Computed properties of Nb2Zr2B3 (C2/m)

Nb2Zr2B3 was built from Nb2V2C3 (C2/m) by replacing C by B, then replacing V by Zr.

We optimised the atoms and lattice with plane-wave r2SCAN, keeping the symmetry. For comparison we relaxed it with the hybrid HSE06 and PBEsol.

Computing times, on virtual CPUs of a shared AMD EPYC server
Method | k-points | One run
r2SCAN | 11×11×7 | 90 s on 1 CPU
PBEsol | 11×11×7 | 64 s on 1 CPU
HSE06 | 9×9×6 | 54 s on 6 CPUs
PBEsol+DMFT (w2dynamics) | 12×12×6 | not given
One run is the wall time to compute the 7-atom cell from scratch, at fixed geometry with those k-points, plus any analysis of its bands, orbitals and charges, which differs between methods. DMFT's k-points and times are for primitive cells, which can have fewer atoms, and one run covers its bands and all the iterations of its loop.

HSE06 tends to make a metal's bands too wide and its moments too large, so a GGA is often nearer to measurement. The density of states is a broadened average over interpolated bands, and can be 20% or more from the value at the Fermi level itself.

The crystal is monoclinic (C2/m). Its primitive cell in extended XYZ format, in Å:
7
Lattice="5.4918 -1.6354 0.3553 5.4918 1.6354 0.3553 -1.224 0 5.7497" pbc="T T T"
B 0 0 0
B 1.768 0 4.534
B 7.992 0 1.926
Zr 0.927 0 2.266
Zr 8.833 0 4.194
Nb 3.945 0 0.852
Nb 5.815 0 5.609

Property | Method and value
Formation energy (eV/atom) | r2SCAN gives −0.550, HSE06 gives −0.590, PBEsol gives −0.496
Volume per atom (Å³) | r2SCAN gives 14.96, HSE06 gives 14.77, PBEsol gives 14.56
Bulk modulus (GPa) | r2SCAN gives 164, HSE06 gives 171, PBEsol gives 169
Density of states within 0.4 eV of E_F (states/eV per atom) | r2SCAN gives 0.38, HSE06 gives 0.28, PBEsol gives 0.45
Shear modulus (GPa) | r2SCAN gives 104, HSE06 gives 113, PBEsol gives 102
Debye temperature from elasticity (K) | r2SCAN gives 542, HSE06 gives 562, PBEsol gives 536

It has no band gap in r2SCAN, and the states at the Fermi level are mainly Zr d and Nb d. It has none in HSE06 either. Dynamical mean-field theory (PBEsol+DMFT in w2dynamics; U = 3 eV and J = 0.48 eV on Nb d) describes the paramagnet at 600 K. Such results depend on U and J. The paramagnet is a Fermi liquid. It has a mass enhancement of 1.0 and no large unscreened d moment.

At 0 K, PBEsol finds no imaginary vibration at the zone centre.